Triclinic Hf2Ti2Te3S3Se2 from first principles

Hf2Ti2Te3S3Se2 was modelled from HfTiS3Se (Cm; itself made from HfS2 by substitution) by replacing 50% of the S by Te in an ordered pattern.

The geometry is from rev-vdW-DF2 (VASP, 450 eV cutoff). Values from r2SCAN+D3(BJ) (VASP) follow a separate relaxation.

Computing times, on virtual CPUs of a shared Intel Xeon server
Method | k-points | One run
rev-vdW-DF2 (VASP) | 6×6×5 | 4.3 min on 16 CPUs
r2SCAN+D3(BJ) (VASP) | 6×6×5 | 3.4 min on 16 CPUs
One run is the wall time to compute the 12-atom cell from scratch, at fixed geometry with those k-points, plus any analysis of its bands, orbitals and charges, which differs between methods.

The formation energy's elemental references include the S8 molecule. The density of states is a broadened average over interpolated bands, and can be 20% or more from the value at the Fermi level itself.

data_Hf2Ti2Te3S3Se2
_symmetry_space_group_name_H-M 'P1'
_symmetry_Int_Tables_number 1
_cell_length_a 7.232
_cell_length_b 7.281
_cell_length_c 7.368
_cell_angle_alpha 79.04
_cell_angle_beta 60.64
_cell_angle_gamma 60.33
loop_
_atom_site_label
_atom_site_fract_x
_atom_site_fract_y
_atom_site_fract_z
S1 0.5543 0.1896 0.2125
Te1 0.0138 0.693 0.2875
S2 0.049 0.1799 0.2139
Te2 0.5019 0.6826 0.2938
Te3 0.4986 0.3115 0.6987
S3 0.9551 0.8214 0.7872
Ti1 0.9919 0.005 0.0004
Ti2 0.5179 0.4922 0.9936
Se1 0.9627 0.3119 0.7491
Se2 0.4527 0.8097 0.7663
Hf1 0.0044 0.4968 0.9934
Hf2 0.4978 0.0065 0.0035

Formation energy (eV/atom): rev-vdW-DF2 gives −1.176
Volume per atom (Å³): rev-vdW-DF2 gives 24.42, r2SCAN+D3(BJ) gives 24.86
Density of states within 0.4 eV of E_F (states/eV per atom): rev-vdW-DF2 gives 0.34, r2SCAN+D3(BJ) gives 0.26

It has no band gap in rev-vdW-DF2.

Its rev-vdW-DF2 energy of mixing from HfTiS3Se and HfTiTe3Se in the Cm structure is +9 meV/atom.